Relaxed structures: Na2CoSnO4

In Na2CoSnO4, one O atom in 16 (3-fold site) was replaced by N, F or Cl. All runs used one cell of 32 atoms, in which the atoms and the lattice relaxed.

Na2CoSnO4 (P2/m), spin-polarized, relaxed in r2SCAN:
{"group": "P2/m", "cell": {"a": 5.454, "b": 3.116, "c": 5.662, "beta": 109.07}, "sites": [["Co", "1f", 0, 0.5, 0.5], ["Na", "1a", 0, 0, 0], ["Na", "1e", 0.5, 0.5, 0], ["O", "2m", 0.244, 0, 0.6981], ["O", "2n", 0.2739, 0.5, 0.2848], ["Sn", "1g", 0.5, 0, 0.5]]}

Na2CoSnO4 (P2/m), spin-polarized, relaxed in PBEsol:
{"group": "P2/m", "cell": {"a": 5.454, "b": 3.104, "c": 5.678, "beta": 108.96}, "sites": [["Co", "1f", 0, 0.5, 0.5], ["Na", "1a", 0, 0, 0], ["Na", "1e", 0.5, 0.5, 0], ["O", "2m", 0.2409, 0, 0.697], ["O", "2n", 0.2714, 0.5, 0.2844], ["Sn", "1g", 0.5, 0, 0.5]]}

N substituting for O (3-fold site) in Na2CoSnO4 (P2/m), 1 in 16, spin-polarized, relaxed in r2SCAN:
32
Lattice="3.5931 0 5.3629 -5.4508 6.2236 0.012 -5.4508 -6.2236 0.012" pbc="T T T"
Na -5.486 0 0.036
O -4.459 -4.638 1.495
O -4.502 -1.557 1.54
O -4.502 1.557 1.54
O -4.459 4.638 1.495
O -1.86 -3.061 1.645
O -7.348 0 1.64
O -1.929 0 1.583
O -1.86 3.06 1.645
Sn -3.646 -3.108 2.677
Co -6.382 -1.562 2.701
Co -0.9 -1.496 2.744
Sn -3.664 0 2.683
Sn 1.779 0 2.668
Co -0.9 1.495 2.744
Co -6.382 1.562 2.701
Sn -3.646 3.107 2.677
N -0.09 0 3.659
O -2.805 -4.659 3.826
O -5.406 -3.117 3.751
O -2.826 -1.554 3.842
O -5.421 0 3.755
O -2.826 1.553 3.842
O -5.406 3.116 3.751
O -2.805 4.659 3.826
Na -1.852 -3.11 5.365
Na -4.574 -1.563 5.372
Na 0.872 -1.558 5.363
Na 3.588 0 5.357
Na -4.574 1.563 5.372
Na 0.872 1.558 5.363
Na -1.852 3.109 5.365

N substituting for O (3-fold site) in Na2CoSnO4 (P2/m), 1 in 16, spin-polarized, relaxed in PBEsol (doubtful):
32
Lattice="3.5708 0 5.3461 -5.4677 6.1576 0.046 -5.4678 -6.1576 0.046" pbc="T T T"
Na -5.506 0 0.067
O -4.462 -4.579 1.483
O -4.462 4.579 1.483
O -4.524 -1.529 1.562
O -4.524 1.529 1.562
O -1.843 -2.997 1.71
O -7.37 0 1.681
O -1.893 0 1.699
O -1.843 2.997 1.71
Sn -3.676 -3.083 2.706
Co -6.422 -1.53 2.743
Co -0.945 -1.474 2.739
Sn -9.163 0 2.724
Sn -3.701 0 2.743
Co -6.421 1.529 2.743
Co -0.945 1.473 2.739
Sn -3.676 3.083 2.706
N -0.167 0 3.529
O -5.471 -3.175 3.754
O -5.483 0 3.797
O -5.471 3.174 3.754
O -2.826 -4.621 3.864
O -2.881 -1.541 3.902
O -2.881 1.541 3.902
O -2.826 4.62 3.864
Na -1.886 -3.071 5.379
Na -4.622 -1.569 5.407
Na 0.846 -1.526 5.367
Na -7.35 0 5.43
Na 0.847 1.526 5.367
Na -4.622 1.569 5.407
Na -1.886 3.071 5.379

F substituting for O (3-fold site) in Na2CoSnO4 (P2/m), 1 in 16, spin-polarized, relaxed in r2SCAN:
32
Lattice="3.642 0 5.3551 -5.5051 6.2361 -0.0006 -5.5051 -6.2361 -0.0006" pbc="T T T"
Na -2.728 -1.59 0.035
Na -5.556 0 0.041
Na -2.728 1.59 0.035
O -4.498 -1.561 1.515
O -7.376 0 1.545
O -4.498 1.561 1.515
O -4.555 -4.725 1.567
O -1.966 -3.175 1.579
O -1.966 3.175 1.579
O -4.555 4.725 1.567
O -1.855 0 1.697
Co -0.978 -1.684 2.588
Sn -9.084 0 2.617
Co -0.978 1.684 2.588
Sn -3.703 -3.126 2.687
Co -6.418 -1.557 2.66
Sn -3.669 0 2.691
Co -6.418 1.557 2.66
Sn -3.703 3.126 2.687
O -5.472 -3.142 3.744
O -5.439 0 3.74
O -5.472 3.142 3.744
O -2.879 -4.711 3.836
O -2.843 -1.586 3.832
O -2.843 1.586 3.832
O -2.879 4.711 3.836
F 0.139 0 3.919
Na -1.85 -3.105 5.335
Na -4.636 -1.562 5.328
Na -4.636 1.562 5.328
Na -1.85 3.105 5.335
Na -7.367 0 5.353

F substituting for O (3-fold site) in Na2CoSnO4 (P2/m), 1 in 16, spin-polarized, relaxed in PBEsol:
32
Lattice="3.6463 0 5.3857 -5.487 6.2284 -0.0173 -5.487 -6.2284 -0.0173" pbc="T T T"
Na -2.71 -1.588 0.032
Na -5.531 0 0.019
Na 0.001 0 0.003
Na -2.71 1.588 0.032
O -4.504 -1.57 1.511
O -7.326 0 1.538
O -4.504 1.57 1.511
O -4.562 -4.719 1.574
O -1.946 -3.178 1.557
O -1.946 3.178 1.557
O -4.562 4.719 1.574
O -1.812 0 1.716
Co -0.974 -1.721 2.595
Co -6.391 -1.617 2.646
Sn -9.039 0 2.608
Co -6.391 1.617 2.646
Co -0.974 1.721 2.595
Sn -3.687 -3.126 2.684
Sn -3.654 0 2.684
Sn -3.687 3.126 2.684
O -5.448 0 3.707
O -2.825 -4.694 3.835
O -5.459 -3.139 3.752
O -2.801 -1.592 3.824
O -2.801 1.592 3.824
O -5.459 3.139 3.752
O -2.825 4.694 3.835
F 0.166 0 3.968
Na -1.831 -3.102 5.35
Na -4.61 -1.548 5.328
Na -4.61 1.548 5.328
Na -1.831 3.102 5.35

Cl substituting for O (3-fold site) in Na2CoSnO4 (P2/m), 1 in 16, spin-polarized, relaxed in r2SCAN:
32
Lattice="3.6654 0 5.4037 -5.5936 6.2502 0.0345 -5.5936 -6.2502 0.0345" pbc="T T T"
Na -2.675 -1.716 0.137
Na -0.074 0 0.064
Na -2.675 1.716 0.137
Na -5.811 0 0.205
O -4.585 -4.74 1.6
O -4.589 -1.598 1.562
O -7.475 0 1.638
O -2.002 0 1.617
O -4.589 1.598 1.562
O -4.585 4.74 1.6
O -1.999 -3.225 1.665
O -1.999 3.225 1.665
Co -1.042 -1.667 2.626
Co -1.042 1.667 2.626
Sn -3.784 -3.141 2.745
Sn -9.17 0 2.675
Sn -3.747 0 2.696
Sn -3.784 3.141 2.745
Co -6.51 -1.594 2.757
Co -6.51 1.594 2.757
O -5.538 0 3.743
O -5.548 -3.103 3.81
O -5.548 3.103 3.81
O -2.928 -4.717 3.896
O -2.949 -1.58 3.874
O -2.949 1.58 3.874
O -2.928 4.717 3.896
Cl -0.144 0 4.045
Na -1.839 -3.082 5.363
Na -4.745 -1.548 5.404
Na -4.745 1.548 5.404
Na -1.839 3.082 5.363

Cl substituting for O (3-fold site) in Na2CoSnO4 (P2/m), 1 in 16, spin-polarized, relaxed in PBEsol:
32
Lattice="3.6635 0 5.4339 -5.5676 6.2393 0.019 -5.5676 -6.2393 0.019" pbc="T T T"
Na -0.045 0 0.046
Na -2.663 -1.673 0.132
Na -2.663 1.673 0.132
Na -5.76 0 0.212
O -4.598 -4.716 1.599
O -1.98 -3.219 1.624
O -4.584 -1.599 1.571
O -7.431 0 1.597
O -4.584 1.599 1.571
O -1.98 3.219 1.624
O -4.598 4.716 1.599
O -1.938 0 1.671
Sn -9.112 0 2.648
Sn -3.759 -3.143 2.742
Co -1.025 -1.77 2.658
Co -6.476 -1.642 2.74
Sn -3.718 0 2.713
Co -6.476 1.642 2.74
Co -1.025 1.77 2.658
Sn -3.759 3.143 2.742
O -5.532 0 3.735
O -5.524 -3.119 3.836
O -5.524 3.119 3.836
O -2.875 -4.705 3.89
O -2.89 -1.602 3.875
O -2.89 1.602 3.875
O -2.875 4.705 3.89
Cl -0.159 0 3.99
Na -1.838 -3.085 5.401
Na -4.716 -1.547 5.401
Na -4.716 1.547 5.401
Na -1.838 3.085 5.401
